Relaxed structures: TiVZn6

One point defect at a time was put into TiVZn6: V-on-Zn antisite (next to 4 Ti and 8 Zn); Zn vacancy (next to 2 Ti, 2 V and 8 Zn). The perfect cell has 32 atoms. Its lattice was held, and the atoms relaxed.

A neutral V-on-Zn antisite (next to 4 Ti and 8 Zn) in TiVZn6 (P4/mmm), 32-atom cell, spin-polarized, relaxed in PBE:
{"group": "I4/mmm", "cell": {"a": 7.75, "c": 15.469}, "sites": [["Ti", "8h", 0.2439, 0.2439, 0.5], ["V", "2b", 0, 0, 0.5], ["V", "8f", 0.25, 0.25, 0.25], ["Zn", "2a", 0, 0, 0], ["Zn", "4c", 0, 0.5, 0], ["Zn", "4d", 0, 0.5, 0.25], ["Zn", "4e", 0, 0, 0.2484], ["Zn", "16n", 0, 0.2482, 0.3713], ["Zn", "16n", 0, 0.2506, 0.1276]]}

A neutral Zn vacancy (next to 2 Ti, 2 V and 8 Zn) in TiVZn6 (P4/mmm), 32-atom cell, spin-polarized, relaxed in PBE (doubtful):
{"group": "Imm2", "cell": {"a": 7.75, "b": 7.75, "c": 15.469}, "sites": [["Ti", "4c", 0.2487, 0.5, 0.2485], ["Ti", "4c", 0.2497, 0.5, 0.7504], ["V", "4c", 0.2477, 0, 0.5001], ["V", "4c", 0.2494, 0, 0.9998], ["Zn", "2a", 0, 0, 0.1221], ["Zn", "2a", 0, 0, 0.3767], ["Zn", "2a", 0, 0, 0.6225], ["Zn", "2a", 0, 0, 0.878], ["Zn", "2b", 0, 0.5, 0.3754], ["Zn", "2b", 0, 0.5, 0.6225], ["Zn", "2b", 0, 0.5, 0.8797], ["Zn", "4d", 0, 0.2499, 0.7512], ["Zn", "4d", 0, 0.2507, 0.2488], ["Zn", "4d", 0, 0.2523, 0.4989], ["Zn", "4d", 0, 0.255, 0.003], ["Zn", "8e", 0.2484, 0.2515, 0.123], ["Zn", "8e", 0.249, 0.2488, 0.877]]}
